Relaxed structures: C14H16N2S6

In C14H16N2S6 at 4 GPa, every S atom was replaced by Se or Te. Each began in the structure of C14H16N2S6, and the atoms and the lattice relaxed at 4 GPa within its symmetry.

C14H16N2Te6 (P-1), at 4 GPa, relaxed in r2SCAN+D3(BJ):
{"group": "P-1", "cell": {"a": 4.359, "b": 10.025, "c": 10.056, "alpha": 91.5, "beta": 100.92, "gamma": 95.29}, "sites": [["C", "2i", 0.0101, 0.964, 0.724], ["C", "2i", 0.0261, 0.3637, 0.9546], ["C", "2i", 0.0849, 0.9111, 0.2362], ["C", "2i", 0.2301, 0.5578, 0.3823], ["C", "2i", 0.2416, 0.8924, 0.7937], ["C", "2i", 0.3255, 0.8784, 0.3404], ["C", "2i", 0.3842, 0.987, 0.4394], ["H", "2i", 0.0457, 0.5405, 0.2936], ["H", "2i", 0.0756, 0.3945, 0.0612], ["H", "2i", 0.143, 0.5866, 0.472], ["H", "2i", 0.1752, 0.1678, 0.4457], ["H", "2i", 0.183, 0.4221, 0.9012], ["H", "2i", 0.2194, 0.6302, 0.0888], ["H", "2i", 0.3483, 0.4672, 0.3988], ["H", "2i", 0.3875, 0.9447, 0.8823], ["N", "2i", 0.1773, 0.0769, 0.3974], ["Te", "2i", 0.1348, 0.1635, 0.9588], ["Te", "2i", 0.3584, 0.7108, 0.7449], ["Te", "2i", 0.4239, 0.2913, 0.6545]]}

C14H16N2Te6 (P-1), at 4 GPa, relaxed in rVV10:
{"group": "P-1", "cell": {"a": 4.357, "b": 10.109, "c": 10.156, "alpha": 91.58, "beta": 100.77, "gamma": 95.18}, "sites": [["C", "2i", 0.0106, 0.9629, 0.7238], ["C", "2i", 0.0214, 0.3641, 0.9532], ["C", "2i", 0.0849, 0.9122, 0.2371], ["C", "2i", 0.2292, 0.5571, 0.3828], ["C", "2i", 0.2418, 0.8912, 0.7936], ["C", "2i", 0.3249, 0.8793, 0.3408], ["C", "2i", 0.3841, 0.9874, 0.4396], ["H", "2i", 0.0438, 0.5398, 0.2942], ["H", "2i", 0.0723, 0.3956, 0.0593], ["H", "2i", 0.1425, 0.5862, 0.4725], ["H", "2i", 0.1743, 0.1689, 0.4456], ["H", "2i", 0.1779, 0.4218, 0.8986], ["H", "2i", 0.2264, 0.631, 0.0895], ["H", "2i", 0.349, 0.4667, 0.399], ["H", "2i", 0.3883, 0.9431, 0.8819], ["N", "2i", 0.177, 0.078, 0.3974], ["Te", "2i", 0.1356, 0.1631, 0.9587], ["Te", "2i", 0.3611, 0.7085, 0.7451], ["Te", "2i", 0.4203, 0.2911, 0.6548]]}
